Relaxed structures: InAlAsSb

In InAlAsSb, every Al atom was replaced by B or Ga. Each began in the structure of InAlAsSb, and the atoms and the lattice relaxed within its symmetry.

InBAsSb (R3m), unstable to distortion according to a learned potential, relaxed in PBE (GPAW):
{"group": "R3m", "cell": {"a": 3.351, "c": 26.66}, "sites": [["As", "3a", 0, 0, 0.6383], ["B", "3a", 0, 0, 0.9963], ["In", "3a", 0, 0, 0.5315], ["Sb", "3a", 0, 0, 0.0839]]}

InGaAsSb (R3m), held on the lattice of InAlAsSb, relaxed in PBE (GPAW):
{"group": "R3m", "cell": {"a": 4.357, "c": 21.569}, "sites": [["As", "3a", 0, 0, 0.6291], ["Ga", "3a", 0, 0, 0.9954], ["In", "3a", 0, 0, 0.506], ["Sb", "3a", 0, 0, 0.1194]]}
